Computed properties of Ti2CrRh (P4/mmm)

The starting structure is a calculated one from the Open Quantum Materials Database.

PBEsol: plane-wave DFT (VASP), gave the structure
PET-OMat-S: machine-learned potential, relaxed for itself
mTASK: meta-GGA DFT (VASP), at the PBEsol geometry

Computing times, on virtual CPUs of a shared Intel Xeon server
Method | k-points | One run
PBEsol (VASP) | 13×13×6 | not given
r2SCAN (Quantum ESPRESSO) | 13×13×6 | 6.5 min on 4 CPUs
r2SCAN+SOC (VASP) | 13×13×6 | not given
mTASK (VASP) | 13×13×6 | not given
RPA@r2SCAN (VASP) | n/a | not given
PET-OMat-S | n/a | under 1 s on 1 CPU
One run is the wall time to compute the 4-atom cell from scratch, at fixed geometry with those k-points, plus any analysis of its bands, orbitals and charges, which differs between methods. The RPA's time for a cell covers about twenty starts of its program, on the primitive cell and several k-meshes, which count as one run.

The properties listed below are for a state with no moment on Cr. The Fermi velocity is from interpolated bands, which at times puts it 10 to 20% too low. mTASK is a more strongly nonlocal form of the meta-GGA TASK, made for the gaps of low-dimensional materials. The density of states is a broadened average over interpolated bands, and can be 20% or more from the value at the Fermi level itself.

Property | Method and value
Formation energy (eV/atom) | PBEsol gives −0.477, PET-OMat-S gives −0.464
Volume per atom (Å³) | PBEsol gives 13.78, PET-OMat-S gives 14.35
Bulk modulus (GPa) | PET-OMat-S gives 165
Density of states at E_F (states/eV per atom) | PBEsol gives 0.78, mTASK gives 0.69
Mean Fermi velocity (10⁵ m/s) | PBEsol gives 3.1, mTASK gives 3.5

It has no band gap in PBEsol, and the states at the Fermi level are mainly Cr d and Ti d.

At 0 K, PET-OMat-S finds no imaginary vibration in a supercell of 16 atoms. The RPA's numerical error is about 5 meV per atom in a crystal with a clear gap and 15 in one without, or at times three times that, so it doesn't resolve smaller differences. Its formation energies count from magnetic elements whose own energies can be 0.1 to 0.2 eV per atom off. In RPA@r2SCAN (VASP), at the PBEsol geometry and so with some strain energy, this crystal's formation energy from the elements is −0.460 eV/atom.

data_Ti2CrRh
_symmetry_space_group_name_H-M 'P4/mmm'
_symmetry_Int_Tables_number 123
_cell_length_a 3.003
_cell_length_b 3.003
_cell_length_c 6.113
_cell_angle_alpha 90
_cell_angle_beta 90
_cell_angle_gamma 90
loop_
_atom_site_label
_atom_site_fract_x
_atom_site_fract_y
_atom_site_fract_z
Ti1 0 0 0.238
Cr1 0.5 0.5 0
Rh1 0.5 0.5 0.5